Relaxed structures: GeSnS2Te2

In GeSnS2Te2, every Sn atom was replaced by Ti, Hf or Pt. Each began in the structure of GeSnS2Te2, and the atoms and the lattice relaxed within its symmetry.

GeSnS2Te2 (P-3m1), relaxed in r2SCAN+rVV10 (VASP):
{"group": "P-3m1", "cell": {"a": 3.747, "c": 12.457}, "sites": [["Ge", "1b", 0, 0, 0.5], ["S", "2d", "1/3", "2/3", 0.6055], ["Sn", "1a", 0, 0, 0], ["Te", "2d", "1/3", "2/3", 0.1541]]}

GeSnS2Te2 (P-3m1), relaxed in BEEF-vdW (VASP):
{"group": "P-3m1", "cell": {"a": 3.716, "c": 13.231}, "sites": [["Ge", "1b", 0, 0, 0.5], ["S", "2d", "1/3", "2/3", 0.6027], ["Sn", "1a", 0, 0, 0], ["Te", "2d", "1/3", "2/3", 0.1595]]}

GeSnS2Te2 (P-3m1), relaxed in vdW-DF-C09 (SIESTA):
{"group": "P-3m1", "cell": {"a": 3.67, "c": 12.268}, "sites": [["Ge", "1b", 0, 0, 0.5], ["S", "2d", "1/3", "2/3", 0.6143], ["Sn", "1a", 0, 0, 0], ["Te", "2d", "1/3", "2/3", 0.1786]]}

GeTiS2Te2 (P-3m1), relaxed in rev-vdW-DF2 (VASP):
{"group": "P-3m1", "cell": {"a": 3.568, "c": 12.418}, "sites": [["Ge", "1b", 0, 0, 0.5], ["S", "2d", "1/3", "2/3", 0.6109], ["Te", "2d", "1/3", "2/3", 0.1464], ["Ti", "1a", 0, 0, 0]]}

GeTiS2Te2 (P-3m1), relaxed in BEEF-vdW (VASP):
{"group": "P-3m1", "cell": {"a": 3.596, "c": 13.26}, "sites": [["Ge", "1b", 0, 0, 0.5], ["S", "2d", "1/3", "2/3", 0.6034], ["Te", "2d", "1/3", "2/3", 0.1377], ["Ti", "1a", 0, 0, 0]]}

GeTiS2Te2 (P-3m1), relaxed in vdW-DF-C09 (SIESTA):
{"group": "P-3m1", "cell": {"a": 3.585, "c": 11.971}, "sites": [["Ge", "1b", 0, 0, 0.5], ["S", "2d", "1/3", "2/3", 0.6161], ["Te", "2d", "1/3", "2/3", 0.1506], ["Ti", "1a", 0, 0, 0]]}

GeHfS2Te2 (P-3m1), relaxed in rev-vdW-DF2 (VASP):
{"group": "P-3m1", "cell": {"a": 3.655, "c": 12.378}, "sites": [["Ge", "1b", 0, 0, 0.5], ["Hf", "1a", 0, 0, 0], ["S", "2d", "1/3", "2/3", 0.6098], ["Te", "2d", "1/3", "2/3", 0.155]]}

GeHfS2Te2 (P-3m1), relaxed in BEEF-vdW (VASP):
{"group": "P-3m1", "cell": {"a": 3.692, "c": 13.052}, "sites": [["Ge", "1b", 0, 0, 0.5], ["Hf", "1a", 0, 0, 0], ["S", "2d", "1/3", "2/3", 0.6036], ["Te", "2d", "1/3", "2/3", 0.1469]]}

GeHfS2Te2 (P-3m1), relaxed in vdW-DF-C09 (SIESTA):
{"group": "P-3m1", "cell": {"a": 3.666, "c": 11.983}, "sites": [["Ge", "1b", 0, 0, 0.5], ["Hf", "1a", 0, 0, 0], ["S", "2d", "1/3", "2/3", 0.6145], ["Te", "2d", "1/3", "2/3", 0.1586]]}

GePtS2Te2 (P-3m1), relaxed in rev-vdW-DF2 (VASP):
{"group": "P-3m1", "cell": {"a": 3.894, "c": 10.001}, "sites": [["Ge", "1b", 0, 0, 0.5], ["Pt", "1a", 0, 0, 0], ["S", "2d", "1/3", "2/3", 0.6348], ["Te", "2d", "1/3", "2/3", 0.1463]]}

GePtS2Te2 (P-3m1), relaxed in BEEF-vdW (VASP):
{"group": "P-3m1", "cell": {"a": 3.918, "c": 10.405}, "sites": [["Ge", "1b", 0, 0, 0.5], ["Pt", "1a", 0, 0, 0], ["S", "2d", "1/3", "2/3", 0.6298], ["Te", "2d", "1/3", "2/3", 0.1416]]}

GePtS2Te2 (P-3m1), relaxed in vdW-DF-C09 (SIESTA):
{"group": "P-3m1", "cell": {"a": 3.871, "c": 10.016}, "sites": [["Ge", "1b", 0, 0, 0.5], ["Pt", "1a", 0, 0, 0], ["S", "2d", "1/3", "2/3", 0.6356], ["Te", "2d", "1/3", "2/3", 0.1499]]}

GePtS2Te2 (P-3m1), held on the lattice of GeSnS2Te2, relaxed in r2SCAN+rVV10 (VASP):
{"group": "P-3m1", "cell": {"a": 3.671, "c": 12.785}, "sites": [["Ge", "1b", 0, 0, 0.5], ["Pt", "1a", 0, 0, 0], ["S", "2d", "1/3", "2/3", 0.6043], ["Te", "2d", "1/3", "2/3", 0.1249]]}

GePtS2Te2 (P-3m1), held on the lattice of GeSnS2Te2, relaxed in rev-vdW-DF2 (VASP):
{"group": "P-3m1", "cell": {"a": 3.678, "c": 12.545}, "sites": [["Ge", "1b", 0, 0, 0.5], ["Pt", "1a", 0, 0, 0], ["S", "2d", "1/3", "2/3", 0.6087], ["Te", "2d", "1/3", "2/3", 0.1298]]}

GePtS2Te2 (P-3m1), held on the lattice of GeSnS2Te2, relaxed in BEEF-vdW (VASP):
{"group": "P-3m1", "cell": {"a": 3.716, "c": 13.236}, "sites": [["Ge", "1b", 0, 0, 0.5], ["Pt", "1a", 0, 0, 0], ["S", "2d", "1/3", "2/3", 0.6022], ["Te", "2d", "1/3", "2/3", 0.1224]]}

GePtS2Te2 (P-3m1), held on the lattice of GeSnS2Te2, relaxed in vdW-DF-C09 (SIESTA):
{"group": "P-3m1", "cell": {"a": 3.67, "c": 12.269}, "sites": [["Ge", "1b", 0, 0, 0.5], ["Pt", "1a", 0, 0, 0], ["S", "2d", "1/3", "2/3", 0.6133], ["Te", "2d", "1/3", "2/3", 0.1353]]}
